Relaxed structures: ZnSiP2

In ZnSiP2, one P atom in 14 (next to 1 Si and 3 Zn) was replaced by O, Ge or Se. All runs used one cell of 28 atoms, in which the atoms and the lattice relaxed.

O substituting for P (next to 1 Si and 3 Zn) in ZnSiP2 (R3m), 1 in 14, relaxed in PBEsol (VASP):
{"group": "R3", "cell": {"a": 9.868, "c": 18.214}, "sites": [["O", "3a", 0, 0, 0.7495], ["P", "3a", 0, 0, 0.2676], ["P", "9b", 0.0458, 0.2315, 0.9332], ["P", "9b", 0.0602, 0.2476, 0.4342], ["P", "9b", 0.1409, 0.7191, 0.7707], ["P", "9b", 0.1463, 0.7126, 0.2699], ["Si", "3a", 0, 0, 0.6573], ["Si", "9b", 0.0479, 0.2393, 0.3147], ["Si", "9b", 0.1428, 0.7138, 0.6513], ["Zn", "3a", 0, 0, 0.1375], ["Zn", "9b", 0.0424, 0.2166, 0.8004], ["Zn", "9b", 0.1534, 0.7259, 0.1382]]}

Ge substituting for P (next to 1 Si and 3 Zn) in ZnSiP2 (R3m), 1 in 14, relaxed in PBEsol (VASP):
{"group": "R3", "cell": {"a": 9.97, "c": 18.598}, "sites": [["Ge", "3a", 0, 0, 0.2271], ["P", "3a", 0, 0, 0.7327], ["P", "9b", 0.0472, 0.8097, 0.9009], ["P", "9b", 0.0487, 0.8093, 0.4013], ["P", "9b", 0.1409, 0.4258, 0.7325], ["P", "9b", 0.1465, 0.4296, 0.2321], ["Si", "3a", 0, 0, 0.351], ["Si", "9b", 0.0482, 0.8088, 0.0185], ["Si", "9b", 0.1441, 0.4282, 0.3497], ["Zn", "3a", 0, 0, 0.8632], ["Zn", "9b", 0.0507, 0.8097, 0.53], ["Zn", "9b", 0.1347, 0.4184, 0.8603]]}

Se substituting for P (next to 1 Si and 3 Zn) in ZnSiP2 (R3m), 1 in 14, relaxed in PBEsol (VASP):
{"group": "R3", "cell": {"a": 10.046, "c": 18.39}, "sites": [["P", "3a", 0, 0, 0.7329], ["P", "9b", 0.0447, 0.8079, 0.8986], ["P", "9b", 0.0485, 0.8082, 0.3997], ["P", "9b", 0.1436, 0.4289, 0.7314], ["P", "9b", 0.1455, 0.4294, 0.2322], ["Se", "3a", 0, 0, 0.2332], ["Si", "3a", 0, 0, 0.358], ["Si", "9b", 0.0481, 0.8097, 0.017], ["Si", "9b", 0.1432, 0.4297, 0.3506], ["Zn", "3a", 0, 0, 0.864], ["Zn", "9b", 0.0492, 0.8114, 0.5305], ["Zn", "9b", 0.1312, 0.4134, 0.8606]]}
